Relaxed structures: PtPd2Ag6

The amount of Au in PtPd2Ag6 was varied, by putting it in place of one Ag atom (next to 8 Ag, 1 Pd and 3 Pt) in cells of 36, 18 and 9 atoms. In each cell the atoms and the lattice relaxed.

Au substituting for Ag (next to 8 Ag, 1 Pd and 3 Pt) in PtPd2Ag6 (C2/m), 4.17% Au, relaxed in r2SCAN:
36
Lattice="0 -8.1255 0 8.9655 0 0.0361 -2.6791 -4.0628 8.1023" pbc="T T T"
Pt 4.478 -6.1 0.021
Pt 4.478 -2.025 0.021
Pt 0.01 0 0
Au 2.698 -8.126 0.911
Ag 7.18 -6.095 0.935
Ag 2.698 -4.063 0.915
Ag 7.18 -2.03 0.935
Ag 0.907 -6.09 1.826
Ag 5.388 -4.063 1.847
Ag 0.907 -2.036 1.826
Ag 5.394 -8.126 1.855
Ag -0.873 -8.126 2.725
Ag 3.614 -6.093 2.749
Ag -0.868 -4.063 2.721
Ag 3.614 -2.032 2.749
Pd 1.808 -8.126 3.614
Pd 6.292 -6.092 3.642
Pd 1.807 -4.063 3.623
Pd 6.292 -2.033 3.642
Pd -0.003 -10.156 4.495
Pd 4.482 -8.126 4.529
Pd -0.003 -6.095 4.495
Pd 4.477 -4.063 4.517
Ag 2.673 -10.156 5.399
Ag 7.157 -8.126 5.414
Ag 2.673 -6.095 5.399
Ag 7.155 -4.063 5.408
Ag 5.378 -10.157 6.312
Ag 0.9 -8.126 6.288
Ag 5.378 -6.094 6.312
Ag 0.898 -4.063 6.284
Ag -0.897 -10.15 7.195
Ag 3.577 -8.126 7.231
Ag -0.897 -6.101 7.195
Ag 3.599 -4.063 7.224
Pt 6.282 -8.126 8.136

Au substituting for Ag (next to 8 Ag, 1 Pd and 3 Pt) in PtPd2Ag6 (C2/m), 4.17% Au, relaxed in PBEsol:
36
Lattice="0 -8.0368 0 8.8718 0 0.0334 -2.6532 -4.0184 8.0191" pbc="T T T"
Pt 4.432 -6.032 0.019
Pt 4.432 -2.005 0.019
Pt 0.009 0 0.001
Au 2.669 -8.037 0.903
Ag 7.104 -6.029 0.924
Ag 2.669 -4.018 0.906
Ag 7.104 -2.008 0.924
Ag 5.339 -8.037 1.831
Ag 0.897 -6.023 1.807
Ag 5.334 -4.018 1.825
Ag 0.897 -2.014 1.807
Ag -0.867 -8.037 2.695
Ag 3.573 -6.026 2.716
Ag -0.863 -4.018 2.691
Ag 3.573 -2.011 2.716
Pd 1.787 -8.037 3.58
Pd 6.224 -6.026 3.606
Pd 1.786 -4.018 3.588
Pd 6.224 -2.011 3.606
Pd -0.003 -10.045 4.446
Pd -0.003 -6.028 4.446
Pd 4.435 -8.037 4.475
Pd 4.43 -4.018 4.466
Ag 2.647 -10.045 5.344
Ag 2.647 -6.028 5.344
Ag 7.083 -8.037 5.358
Ag 7.081 -4.018 5.354
Ag 5.319 -10.046 6.246
Ag 0.887 -8.037 6.224
Ag 5.319 -6.027 6.246
Ag 0.885 -4.018 6.221
Ag -0.888 -10.04 7.121
Ag -0.888 -6.034 7.121
Ag 3.558 -4.018 7.147
Ag 3.541 -8.037 7.152
Pt 6.215 -8.037 8.051

Au substituting for Ag (next to 8 Ag, 1 Pd and 3 Pt) in PtPd2Ag6 (C2/m), 8.33% Au, relaxed in r2SCAN:
18
Lattice="4.4869 2.0315 0.0148 -4.4874 6.0954 -0.0112 1.798 -2.0282 8.1134" pbc="T T T"
Pt -0.007 4.069 0.004
Pt -4.483 6.09 -0.01
Ag 2.698 4.063 0.915
Au -1.789 6.096 0.897
Ag 0.902 2.036 1.826
Ag 0.91 6.092 1.835
Ag 3.608 2.033 2.745
Ag -0.873 4.064 2.729
Pd 1.805 0.003 3.613
Pd 1.804 4.063 3.625
Pd -0.006 2.031 4.493
Pd -0.003 6.099 4.507
Ag 2.672 2.033 5.395
Ag -1.814 4.068 5.374
Ag 0.896 0.001 6.286
Ag 0.89 4.068 6.282
Ag 3.581 0.011 7.218
Ag -0.9 2.028 7.192

Au substituting for Ag (next to 8 Ag, 1 Pd and 3 Pt) in PtPd2Ag6 (C2/m), 8.33% Au, relaxed in PBEsol:
18
Lattice="4.4365 2.0072 0.0182 -4.4398 6.0288 -0.0159 1.7858 -2.0074 8.0395" pbc="T T T"
Pt -0.008 4.022 0.002
Pt -4.436 6.024 -0.015
Ag 2.667 4.016 0.909
Au -1.771 6.028 0.888
Ag 0.894 2.013 1.809
Ag 0.901 6.023 1.816
Ag 3.569 2.009 2.719
Ag -0.865 4.017 2.7
Pd 1.788 0.002 3.584
Pd 1.785 4.017 3.595
Pd -0.001 2.008 4.449
Pd -0.001 6.03 4.459
Ag 2.649 2.009 5.348
Ag -1.789 4.022 5.325
Ag 0.89 0 6.23
Ag 0.883 4.021 6.226
Ag -0.884 2.005 7.124
Ag 3.549 0.008 7.151

Au substituting for Ag (next to 8 Ag, 1 Pd and 3 Pt) in PtPd2Ag6 (C2/m), 16.7% Au, relaxed in r2SCAN:
9
Lattice="0 -4.051 0 -4.4819 2.0255 -0.0191 2.6767 0 -8.1415" pbc="T T T"
Pt 2.675 0 -8.139
Au 0.89 -2.025 -7.243
Ag -0.898 0 -6.319
Ag -2.677 -2.025 -5.415
Pd 0.005 -2.025 -4.518
Pd -1.805 0 -3.639
Ag 0.87 0 -2.738
Ag -0.905 -2.025 -1.845
Ag -2.7 0 -0.929

Au substituting for Ag (next to 8 Ag, 1 Pd and 3 Pt) in PtPd2Ag6 (C2/m), 16.7% Au, relaxed in PBEsol:
9
Lattice="0 -4.0066 0 -4.4383 2.0033 -0.0178 2.6528 0 -8.0558" pbc="T T T"
Pt 2.651 0 -8.054
Au 0.883 -2.003 -7.164
Ag -0.887 0 -6.252
Ag -2.652 -2.003 -5.359
Pd 0.005 -2.003 -4.468
Pd -1.785 0 -3.603
Ag 0.865 0 -2.707
Ag -0.897 -2.003 -1.823
Ag -2.673 0 -0.92
